Relaxed structures: NbWS3Te

One point defect at a time was put into NbWS3Te: S vacancy (site 2 of 3); W vacancy; Cu interstitial. The perfect cell has 24 atoms. Its lattice was held, and the atoms relaxed.

A neutral S vacancy (site 2 of 3) in NbWS3Te (P3m1), 24-atom cell, relaxed in PBE+D3(BJ) (VASP):
{"group": "P3m1", "cell": {"a": 6.457, "c": 12.764}, "sites": [["Nb", "1b", "1/3", "2/3", 0.2275], ["Nb", "3d", 0.3095, 0.1548, 0.227], ["S", "1b", "1/3", "2/3", 0.6371], ["S", "1b", "1/3", "2/3", 0.8803], ["S", "3d", 0.3327, 0.1664, 0.88], ["S", "3d", 0.3342, 0.1671, 0.6372], ["S", "3d", 0.5025, 0.005, 0.1075], ["Te", "1a", 0, 0, 0.402], ["Te", "3d", 0.5022, 0.0043, 0.3867], ["W", "1a", 0, 0, 0.7582], ["W", "3d", 0.0002, 0.5001, 0.7588]]}

A neutral Cu interstitial in NbWS3Te (P3m1), 24-atom cell, spin-polarized, relaxed in PBE+D3(BJ) (VASP):
{"group": "P3m1", "cell": {"a": 6.457, "c": 12.764}, "sites": [["Cu", "1c", "2/3", "1/3", 0.9516], ["Nb", "1a", 0, 0, 0.2253], ["Nb", "3d", 0.0157, 0.5078, 0.2276], ["S", "1a", 0, 0, 0.6197], ["S", "1a", 0, 0, 0.8649], ["S", "1c", "2/3", "1/3", 0.1162], ["S", "3d", 0.0148, 0.5074, 0.8646], ["S", "3d", 0.166, 0.332, 0.1014], ["S", "3d", 0.5011, 0.0021, 0.6212], ["Te", "1c", "2/3", "1/3", 0.3871], ["Te", "3d", 0.1658, 0.3316, 0.3938], ["W", "1c", "2/3", "1/3", 0.7429], ["W", "3d", 0.1651, 0.3301, 0.7417]]}
